Relaxed structures: Hf2Co3Ge

In Hf2Co3Ge, every Hf atom was replaced by Ti, Mn or Nb. Each began in the structure of Hf2Co3Ge, and the atoms and the lattice relaxed within its symmetry.

Hf2Co3Ge (P63/mmc), relaxed in PBEsol:
{"group": "P6_3/mmc", "cell": {"a": 4.966, "c": 7.613}, "sites": [["Co", "6h", 0.1714, 0.3428, 0.75], ["Ge", "2a", 0, 0, 0], ["Hf", "4f", "1/3", "2/3", 0.0618]]}

Mn2Co3Ge (P63/mmc), spin-polarized, relaxed in PBEsol:
{"group": "P6_3/mmc", "cell": {"a": 4.71, "c": 7.421}, "sites": [["Co", "6h", 0.1735, 0.3469, 0.75], ["Ge", "2a", 0, 0, 0], ["Mn", "4f", "1/3", "2/3", 0.0653]]}

Nb2Co3Ge (P63/mmc), relaxed in PBEsol:
{"group": "P6_3/mmc", "cell": {"a": 4.84, "c": 7.552}, "sites": [["Co", "6h", 0.1721, 0.3442, 0.75], ["Ge", "2a", 0, 0, 0], ["Nb", "4f", "1/3", "2/3", 0.0618]]}

Ti2Co3Ge (P63/mmc), held on the lattice of Hf2Co3Ge, relaxed in PBEsol:
{"group": "P6_3/mmc", "cell": {"a": 4.966, "c": 7.613}, "sites": [["Co", "6h", 0.1736, 0.3472, 0.75], ["Ge", "2a", 0, 0, 0], ["Ti", "4f", "1/3", "2/3", 0.0586]]}
